Relaxed structures: Pd2Ag5

Films of Pd2Ag5 with (001) faces were cut to different thicknesses. Each has the bulk's composition, and bare surfaces. Indices refer to the conventional cell of the ordered crystal (C2/c). On the hexagonal axes of the simpler crystal in which Pd and Ag aren't told apart, (001) is of the type {11-23}. The in-plane lattice was held at the bulk's, and all atoms relaxed.

Pd2Ag5 (C2/c), relaxed in PBEsol:
{"group": "C2/c", "cell": {"a": 12.56, "b": 4.87, "c": 7.327, "beta": 92.51}, "sites": [["Ag", "4e", 0, 0.329, 0.75], ["Ag", "8f", 0.1407, 0.3307, 0.4637], ["Ag", "8f", 0.2144, 0.1653, 0.822], ["Pd", "8f", 0.0707, 0.168, 0.1076]]}

The (001) surface of Pd2Ag5 (C2/c), 3.7 Å film, relaxed in r2SCAN:
7
Lattice="4.9252 0 0 -2.4626 6.3496 0 0 0 16.1289" pbc="T T F"
Ag 1.616 1.896 6.519
Pd -1.572 5.608 7.137
Ag -0.897 2.91 7.642
Ag 3.377 0.244 8.064
Ag 1.565 3.927 8.486
Pd 0.89 1.228 8.991
Ag -0.847 4.94 9.61

The (001) surface of Pd2Ag5 (C2/c), 3.7 Å film, relaxed in PBEsol:
7
Lattice="4.8705 -0.0001 0 -2.4354 6.2793 0 0 0 16.1289" pbc="T T F"
Ag 1.596 1.881 6.53
Pd -1.55 5.547 7.142
Ag -0.891 2.877 7.645
Ag 3.34 0.241 8.064
Ag 1.544 3.884 8.483
Pd 0.885 1.214 8.986
Ag -0.839 4.88 9.598

The (001) surface of Pd2Ag5 (C2/c), 7.3 Å film, relaxed in r2SCAN:
14
Lattice="4.9252 0 0 -2.4626 6.3496 0 0 0 19.788" pbc="T T F"
Ag 1.597 1.882 6.566
Pd -1.594 5.62 7.16
Ag -0.841 2.944 7.473
Ag 3.338 0.217 7.998
Ag 1.614 3.888 8.529
Pd 0.811 1.21 9.12
Ag -0.819 4.866 9.663
Ag 3.281 2.133 10.125
Pd 1.651 5.789 10.668
Ag 0.849 3.111 11.26
Ag 1.588 0.433 11.79
Ag 3.304 4.055 12.315
Pd 4.057 1.379 12.628
Ag 0.865 5.117 13.222

The (001) surface of Pd2Ag5 (C2/c), 7.3 Å film, relaxed in PBEsol:
14
Lattice="4.8705 -0.0001 0 -2.4354 6.2793 0 0 0 19.788" pbc="T T F"
Ag 1.58 1.869 6.595
Pd -1.581 5.561 7.181
Ag -0.834 2.912 7.505
Ag 3.294 0.218 8.023
Ag 1.594 3.845 8.545
Pd 0.802 1.191 9.127
Ag -0.809 4.807 9.664
Ag 3.244 2.115 10.124
Pd 1.633 5.731 10.661
Ag 0.841 3.077 11.243
Ag 1.577 0.425 11.765
Ag 3.269 4.01 12.283
Pd 4.016 1.361 12.607
Ag 0.855 5.053 13.193

The (001) surface of Pd2Ag5 (C2/c), 11.0 Å film, relaxed in r2SCAN:
21
Lattice="4.9252 0 0 -2.4626 6.3496 0 0 0 23.4487" pbc="T T F"
Ag 1.598 1.884 6.556
Pd -1.592 5.614 7.128
Ag -0.841 2.934 7.466
Ag 3.342 0.213 7.984
Ag 1.617 3.889 8.517
Pd 0.821 1.197 9.095
Ag -0.824 4.862 9.628
Ag 3.294 2.111 10.136
Pd 1.644 5.802 10.67
Ag 0.814 3.112 11.193
Ag 1.623 0.406 11.724
Ag 3.276 4.05 12.255
Pd 4.106 1.359 12.778
Ag 0.831 5.051 13.312
Ag 1.639 2.299 13.82
Pd -1.642 5.965 14.353
Ag -0.846 3.273 14.931
Ag 3.342 0.599 15.464
Ag 1.622 4.228 15.982
Pd 0.871 1.548 16.32
Ag -0.864 5.277 16.892

The (001) surface of Pd2Ag5 (C2/c), 11.0 Å film, relaxed in PBEsol:
21
Lattice="4.8705 -0.0001 0 -2.4354 6.2793 0 0 0 23.4487" pbc="T T F"
Ag 1.583 1.871 6.604
Pd -1.578 5.556 7.171
Ag -0.832 2.903 7.516
Ag 3.299 0.215 8.029
Ag 1.598 3.847 8.553
Pd 0.813 1.182 9.123
Ag -0.813 4.804 9.651
Ag 3.256 2.094 10.153
Pd 1.627 5.744 10.68
Ag 0.807 3.077 11.202
Ag 1.61 0.402 11.724
Ag 3.243 4.005 12.246
Pd 4.063 1.339 12.768
Ag 0.821 4.988 13.295
Ag 1.623 2.278 13.797
Pd -1.623 5.901 14.325
Ag -0.837 3.235 14.895
Ag 3.299 0.588 15.419
Ag 1.603 4.18 15.932
Pd 0.857 1.527 16.277
Ag -0.852 5.211 16.844
